Relaxed structures: HfZr3CN3

One point defect at a time was put into HfZr3CN3: N vacancy (site 1 of 3); Hf vacancy; Zr-on-Hf antisite. The perfect cell has 32 atoms. Its lattice was held, and the atoms relaxed.

HfZr3CN3 (R3m), relaxed in PBEsol (VASP):
{"group": "R3m", "cell": {"a": 3.232, "c": 31.678}, "sites": [["C", "3a", 0, 0, 0.9997], ["Hf", "3a", 0, 0, 0.8743], ["N", "3a", 0, 0, 0.247], ["N", "3a", 0, 0, 0.5017], ["N", "3a", 0, 0, 0.7515], ["Zr", "3a", 0, 0, 0.1258], ["Zr", "3a", 0, 0, 0.3749], ["Zr", "3a", 0, 0, 0.625]]}

A neutral N vacancy (site 1 of 3) in HfZr3CN3 (R3m), 32-atom cell, relaxed in PBEsol (VASP):
{"group": "R3m", "cell": {"a": 6.464, "c": 31.678}, "sites": [["C", "3a", 0, 0, 0.0002], ["C", "9b", 0.1669, 0.3337, 0.333], ["Hf", "3a", 0, 0, 0.874], ["Hf", "9b", 0.0004, 0.5002, 0.8741], ["N", "3a", 0, 0, 0.2469], ["N", "3a", 0, 0, 0.5018], ["N", "9b", 0.0003, 0.5001, 0.7513], ["N", "9b", 0.1667, 0.3335, 0.5803], ["N", "9b", 0.167, 0.3339, 0.8353], ["Zr", "3a", 0, 0, 0.1251], ["Zr", "3a", 0, 0, 0.3751], ["Zr", "3a", 0, 0, 0.6256], ["Zr", "9b", 0.0088, 0.5044, 0.1266], ["Zr", "9b", 0.1671, 0.3343, 0.9583], ["Zr", "9b", 0.1708, 0.3415, 0.7076]]}

A neutral Hf vacancy in HfZr3CN3 (R3m), 32-atom cell, relaxed in PBEsol (VASP):
{"group": "R3m", "cell": {"a": 6.464, "c": 31.678}, "sites": [["C", "3a", 0, 0, 0.9991], ["C", "9b", 0.0024, 0.5012, 0.9997], ["Hf", "9b", 0.1678, 0.3355, 0.2084], ["N", "3a", 0, 0, 0.2469], ["N", "3a", 0, 0, 0.5021], ["N", "3a", 0, 0, 0.7522], ["N", "9b", 0.0176, 0.5088, 0.2488], ["N", "9b", 0.1683, 0.3367, 0.0852], ["N", "9b", 0.1756, 0.3513, 0.8326], ["Zr", "3a", 0, 0, 0.1238], ["Zr", "3a", 0, 0, 0.3749], ["Zr", "3a", 0, 0, 0.626], ["Zr", "9b", 0.0002, 0.5001, 0.3749], ["Zr", "9b", 0.0048, 0.5024, 0.6231], ["Zr", "9b", 0.1697, 0.3394, 0.461]]}

A neutral Zr-on-Hf antisite in HfZr3CN3 (R3m), 32-atom cell, relaxed in PBEsol (VASP):
{"group": "R3m", "cell": {"a": 6.464, "c": 31.678}, "sites": [["C", "3a", 0, 0, 0.9997], ["C", "9b", 0.0003, 0.5002, 0.9998], ["Hf", "9b", 0.1668, 0.3335, 0.2077], ["N", "3a", 0, 0, 0.2471], ["N", "3a", 0, 0, 0.5016], ["N", "3a", 0, 0, 0.7514], ["N", "9b", 0.0048, 0.5024, 0.2476], ["N", "9b", 0.1668, 0.3337, 0.0848], ["N", "9b", 0.1696, 0.3393, 0.8345], ["Zr", "3a", 0, 0, 0.1256], ["Zr", "3a", 0, 0, 0.375], ["Zr", "3a", 0, 0, 0.6252], ["Zr", "3a", 0, 0, 0.874], ["Zr", "9b", 0.0002, 0.5001, 0.3749], ["Zr", "9b", 0.0004, 0.5002, 0.625], ["Zr", "9b", 0.1674, 0.3347, 0.4592]]}
